Relaxed structures: Li2PbSnS2Se2

The S and Se atoms of Li2PbSnS2Se2 were arranged in different patterns on the sites that they share. All patterns used one cell of 16 atoms with 8 of these sites, and the atoms and the lattice relaxed.

Li2PbSnS2Se2 (C2), relaxed in HSE06 (VASP):
{"group": "C2", "cell": {"a": 10.653, "b": 6.838, "c": 6.775, "beta": 128.43}, "sites": [["Li", "4c", 0.2482, 0.4995, 0.7302], ["Pb", "2a", 0, 0.4597, 0], ["S", "4c", 0.1581, 0.2192, 0.4409], ["Se", "4c", 0.1757, 0.8007, 0.8806], ["Sn", "2b", 0, 0.0165, 0.5]]}

Li2PbSnS2Se2 (C2), relaxed in PBEsol (GPAW):
{"group": "C2", "cell": {"a": 10.45, "b": 6.817, "c": 6.778, "beta": 129.44}, "sites": [["Li", "4c", 0.2481, 0.4995, 0.7307], ["Pb", "2a", 0, 0.4651, 0], ["S", "4c", 0.1648, 0.2206, 0.447], ["Se", "4c", 0.1774, 0.7962, 0.8862], ["Sn", "2b", 0, 0.0171, 0.5]]}

Li2PbSnS2Se2 (P-42m), P2 order with 67% unlike pairs, unstable to distortion according to a learned potential, relaxed in PBEsol (GPAW):
{"group": "P-42m", "cell": {"a": 6.782, "c": 8.003}, "sites": [["Li", "4m", 0, 0.5, 0.2706], ["Pb", "1c", 0, 0, 0.5], ["Pb", "1d", 0.5, 0.5, 0], ["S", "4n", 0.2907, 0.2907, 0.6669], ["Se", "4n", 0.2155, 0.2155, 0.1802], ["Sn", "1a", 0, 0, 0], ["Sn", "1b", 0.5, 0.5, 0.5]]}

Li2PbSnS2Se2 (P-42m), P2 order with 67% unlike pairs, unstable to distortion according to a learned potential, relaxed in r2SCAN (VASP):
{"group": "P-42m", "cell": {"a": 6.745, "c": 8.427}, "sites": [["Li", "4m", 0, 0.5, 0.2715], ["Pb", "1c", 0, 0, 0.5], ["Pb", "1d", 0.5, 0.5, 0], ["S", "4n", 0.2891, 0.2891, 0.6568], ["Se", "4n", 0.2158, 0.2158, 0.1727], ["Sn", "1a", 0, 0, 0], ["Sn", "1b", 0.5, 0.5, 0.5]]}

Li2PbSnS2Se2 (P-421m), relaxed in PBEsol (GPAW):
{"group": "P-42_1m", "cell": {"a": 6.611, "c": 8.906}, "sites": [["Li", "2a", 0, 0, 0], ["Li", "2b", 0, 0, 0.5], ["Pb", "2c", 0, 0.5, 0.1849], ["S", "4e", 0.2028, 0.7028, 0.9248], ["Se", "4e", 0.2333, 0.2667, 0.6128], ["Sn", "2c", 0, 0.5, 0.7542]]}

Li2PbSnS2Se2 (P-421m), relaxed in r2SCAN (VASP):
{"group": "P-42_1m", "cell": {"a": 6.61, "c": 9.219}, "sites": [["Li", "2a", 0, 0, 0], ["Li", "2b", 0, 0, 0.5], ["Pb", "2c", 0, 0.5, 0.1834], ["S", "4e", 0.2014, 0.7014, 0.9227], ["Se", "4e", 0.2313, 0.2687, 0.6172], ["Sn", "2c", 0, 0.5, 0.757]]}

Li2PbSnS2Se2 (P2), P2 order with 44% unlike pairs, unstable to distortion according to a learned potential, relaxed in PBEsol (GPAW):
{"group": "P2", "cell": {"a": 6.809, "b": 6.839, "c": 7.939, "beta": 90.02}, "sites": [["Li", "2e", 0.0137, 0.0149, 0.7483], ["Li", "2e", 0.4859, 0.4824, 0.2489], ["Pb", "1a", 0, 0.5174, 0], ["Pb", "1d", 0.5, 0.0244, 0.5], ["S", "2e", 0.2076, 0.2792, 0.3331], ["S", "2e", 0.3041, 0.2055, 0.8215], ["Se", "2e", 0.2165, 0.701, 0.6821], ["Se", "2e", 0.276, 0.7876, 0.1776], ["Sn", "1b", 0, 0.4884, 0.5], ["Sn", "1c", 0.5, 0.999, 0]]}

Li2PbSnS2Se2 (P2), P2 order with 44% unlike pairs, unstable to distortion according to a learned potential, relaxed in r2SCAN (VASP):
{"group": "P2", "cell": {"a": 6.827, "b": 6.865, "c": 8.217, "beta": 90.07}, "sites": [["Li", "2e", 0.0141, 0.0137, 0.7475], ["Li", "2e", 0.4839, 0.4821, 0.2506], ["Pb", "1a", 0, 0.5263, 0], ["Pb", "1d", 0.5, 0.03, 0.5], ["S", "2e", 0.2073, 0.2789, 0.3398], ["S", "2e", 0.3079, 0.202, 0.823], ["Se", "2e", 0.2146, 0.6978, 0.6777], ["Se", "2e", 0.2759, 0.7884, 0.1695], ["Sn", "1b", 0, 0.4876, 0.5], ["Sn", "1c", 0.5, 0.0004, 0]]}
